Relaxed structures: Si

In pure Si, one Si atom in 60 (site 1 of 3) was replaced by Cl, Co or Zn. All runs used one cell of 60 atoms, in which the atoms and the lattice relaxed.

Zn substituting for Si (site 1 of 3) in Si (Cmcm), 1 in 60, spin-polarized, relaxed in HSE06:
60
Lattice="0 -10.7142 0.0353 -9.5457 -5.3571 0.0176 0 0.0418 -12.7177" pbc="T T T"
Si -5.7 -13.437 -11.955
Si -7.637 -8.052 -12.024
Si -3.833 -8.068 -11.991
Si -0.027 -8.08 -11.973
Si -1.895 -2.71 -12.009
Si -0.005 -10.369 -11.554
Si -5.723 -5.012 -11.571
Si -3.84 -10.363 -11.527
Si -1.888 -5.006 -11.545
Zn -7.637 -10.289 -11.342
Si -1.914 -11.44 -10.68
Si -7.637 -6.079 -10.725
Si -3.813 -6.083 -10.698
Si -5.684 -11.524 -10.627
Si -0.043 -6.167 -10.644
Si -7.637 -6.114 -8.363
Si -5.714 -11.497 -8.3
Si -1.909 -11.465 -8.326
Si -3.819 -6.108 -8.344
Si -0.013 -6.14 -8.317
Si -9.54 -15.758 -7.454
Si -7.637 -10.409 -7.471
Si -3.814 -10.394 -7.466
Si -5.733 -5.044 -7.489
Si -1.913 -5.037 -7.484
Si -1.909 -2.741 -7.055
Si -9.543 -13.47 -6.99
Si -5.73 -13.47 -6.99
Si -7.637 -8.106 -7.049
Si -3.819 -8.098 -7.037
Si -9.543 -7.94 -5.65
Si -5.73 -7.94 -5.65
Si -3.812 -2.587 -5.653
Si -7.637 -13.3 -5.601
Si -1.916 -7.944 -5.636
Si -7.637 -11.002 -5.17
Si -3.815 -11.006 -5.175
Si -9.543 -5.648 -5.191
Si -5.73 -5.648 -5.191
Si -1.913 -5.648 -5.192
Si -0.004 -4.569 -4.357
Si -5.723 -9.926 -4.34
Si -1.91 -9.932 -4.331
Si -7.637 -4.574 -4.338
Si -3.817 -4.574 -4.348
Si -5.713 -9.921 -1.981
Si -1.917 -9.922 -1.979
Si -7.637 -4.558 -1.983
Si -3.811 -4.565 -1.997
Si -0.014 -4.564 -1.998
Si -7.637 -11.02 -1.243
Si -5.717 -5.638 -1.155
Si -0.01 -0.281 -1.173
Si -3.816 -11.002 -1.11
Si -1.911 -5.645 -1.127
Si -9.538 -7.924 -0.694
Si -5.735 -7.924 -0.694
Si -1.92 -7.939 -0.682
Si -3.807 -2.581 -0.699
Si -7.637 -13.279 -0.62
